Relaxed structures: CrCoPt2

Films of CrCoPt2 with (100) faces were cut to different thicknesses. Each has the bulk's composition, and bare surfaces. Indices refer to the conventional cell of the ordered crystal (I4/mmm). On the tetragonal axes of the simpler crystal in which Cr and Co aren't told apart, (100) is of the type {110}. The in-plane lattice was held at the bulk's, and all atoms relaxed.

CrCoPt2 (I4/mmm), spin-polarized, not the ground state, relaxed in PBEsol (VASP):
{"group": "I4/mmm", "cell": {"a": 3.744, "c": 7.437}, "sites": [["Co", "2b", 0, 0, 0.5], ["Cr", "2a", 0, 0, 0], ["Pt", "4d", 0, 0.5, 0.25]]}

CrCoPt2 (I4/mmm), spin-polarized, not the ground state, relaxed in optPBE-vdW (VASP):
{"group": "I4/mmm", "cell": {"a": 3.822, "c": 7.563}, "sites": [["Co", "2b", 0, 0, 0.5], ["Cr", "2a", 0, 0, 0], ["Pt", "4d", 0, 0.5, 0.25]]}

The (100) surface of CrCoPt2 (I4/mmm), 3.7 Å film, spin-polarized, not the ground state, relaxed in r2SCAN (VASP):
8
Lattice="7.4579 0 0 0 3.8498 0 0 0 14.8719" pbc="T T F"
Cr 3.729 1.925 6.206
Pt 1.709 0 6.535
Pt 5.749 0 6.535
Co 0 1.925 6.542
Co 3.729 0 8.33
Pt 2.02 1.925 8.337
Pt 5.438 1.925 8.337
Cr 0 0 8.666

The (100) surface of CrCoPt2 (I4/mmm), 3.7 Å film, spin-polarized, not the ground state, relaxed in PBEsol (VASP):
8
Lattice="7.437 0 0 0 3.7438 0 0 0 14.8719" pbc="T T F"
Pt 1.831 0 6.514
Pt 5.606 0 6.514
Cr 3.718 1.872 6.577
Co 0 1.872 6.679
Co 3.718 0 8.193
Cr 0 0 8.295
Pt 1.887 1.872 8.358
Pt 5.55 1.872 8.358

The (100) surface of CrCoPt2 (I4/mmm), 3.7 Å film, spin-polarized, not the ground state, relaxed in optPBE-vdW (VASP):
8
Lattice="7.5626 0 0 0 3.8216 0 0 0 14.8719" pbc="T T F"
Cr 3.781 1.911 6.446
Pt 1.822 0 6.486
Pt 5.741 0 6.486
Co 0 1.911 6.606
Co 3.781 0 8.266
Cr 0 0 8.426
Pt 1.96 1.911 8.386
Pt 5.603 1.911 8.386

The (100) surface of CrCoPt2 (I4/mmm), 5.6 Å film, spin-polarized, not the ground state, relaxed in r2SCAN (VASP):
12
Lattice="7.4579 0 0 0 3.8498 0 0 0 16.7438" pbc="T T F"
Co 0 1.925 6.393
Cr 3.729 1.925 6.374
Pt 1.769 0 6.459
Pt 5.689 0 6.459
Cr 0 0 8.372
Co 3.729 0 8.372
Pt 1.895 1.925 8.372
Pt 5.563 1.925 8.372
Pt 1.769 0 10.285
Pt 5.689 0 10.285
Co 0 1.925 10.351
Cr 3.729 1.925 10.37

The (100) surface of CrCoPt2 (I4/mmm), 5.6 Å film, spin-polarized, not the ground state, relaxed in PBEsol (VASP):
12
Lattice="7.437 0 0 0 3.7438 0 0 0 16.7438" pbc="T T F"
Pt 1.801 0 6.516
Pt 5.636 0 6.516
Cr 3.718 1.872 6.549
Co 0 1.872 6.576
Cr 0 0 8.372
Co 3.718 0 8.372
Pt 1.843 1.872 8.372
Pt 5.594 1.872 8.372
Pt 1.801 0 10.228
Pt 5.636 0 10.228
Co 0 1.872 10.168
Cr 3.718 1.872 10.195

The (100) surface of CrCoPt2 (I4/mmm), 5.6 Å film, spin-polarized, not the ground state, relaxed in optPBE-vdW (VASP):
12
Lattice="7.5626 0 0 0 3.8216 0 0 0 16.7438" pbc="T T F"
Pt 1.841 0 6.456
Pt 5.722 0 6.456
Co 0 1.911 6.468
Cr 3.781 1.911 6.499
Cr 0 0 8.372
Co 3.781 0 8.372
Pt 1.86 1.911 8.372
Pt 5.703 1.911 8.372
Cr 3.781 1.911 10.245
Pt 1.841 0 10.288
Pt 5.722 0 10.288
Co 0 1.911 10.275
